Computed properties of LiZn2GaPb (I-4m2)

LiZn2GaPb was modelled from CaZn2GaAl (I-4m2) by replacing Ca by Li, then replacing Al by Pb.

Structure relaxed by r2SCAN in our DFT code. Relaxed separately: the hybrid HSE06 (our DFT code), the machine-learned potential PET-MAD-S 1.6 and the hybrid HISS (our DFT code).

Computing times, on virtual CPUs of a shared Intel Xeon server
Method | k-points | One run
r2SCAN (our DFT code) | 10×10×10 | 87 s on 1 CPU
r2SCAN (GPAW) | 10×10×10 | not given
r2SCAN+SOC (our DFT code) | 10×10×10 | 3 min on 1 CPU
HISS (our DFT code) | 8×8×8 | 79 s on 6 CPUs
HSE06 (our DFT code) | 8×8×8 | 74 s on 6 CPUs
PET-MAD-S 1.6 | n/a | under 1 s on 1 CPU
One run is the wall time to compute the 5-atom cell from scratch, at fixed geometry with those k-points, plus any analysis of its bands, orbitals and charges, which differs between methods.

A machine-learned potential finds that this structure, once disturbed, distorts and gains at least 103 meV per atom. r2SCAN: This metal's phonons change too much with the k-mesh or smearing to give. HSE06 tends to make a metal's bands too wide and its moments too large, so a GGA is often nearer to measurement. HISS tends to make a metal's bands too wide and its moments too large, so a GGA is often nearer to measurement. HISS is a doubly range-separated hybrid on PBE, with exact exchange only at middle range. The density of states is a broadened average over interpolated bands, and can be 20% or more from the value at the Fermi level itself.

Property | r2SCAN | HSE06 | PET-MAD-S 1.6 | HISS
Formation energy (eV/atom) | 0.060 | 0.055 | 0.042 | n/a
Volume per atom (Å³) | 21.23 | 21.77 | 21.56 | 21.45
Density of states at E_F (states/eV per atom) | 0.31 | 0.25 | n/a | 0.23

It has no band gap in r2SCAN. It has none in HISS or HSE06 either.

At 0 K, PBEsol in our DFT code finds it unstable against strain. In r2SCAN it is unstable against its elements.

The crystal is tetragonal (I-4m2). Its primitive cell in fractional coordinates:
a, b, c = 6.775, 6.775, 4.172 Å; α, β, γ = 72.07°, 72.07°, 35.86°
Pb 0.75 0.75 0.75
Li 0 0 0
Zn 0.403 0.403 0.597
Zn 0.597 0.597 0.403
Ga 0.25 0.25 0.25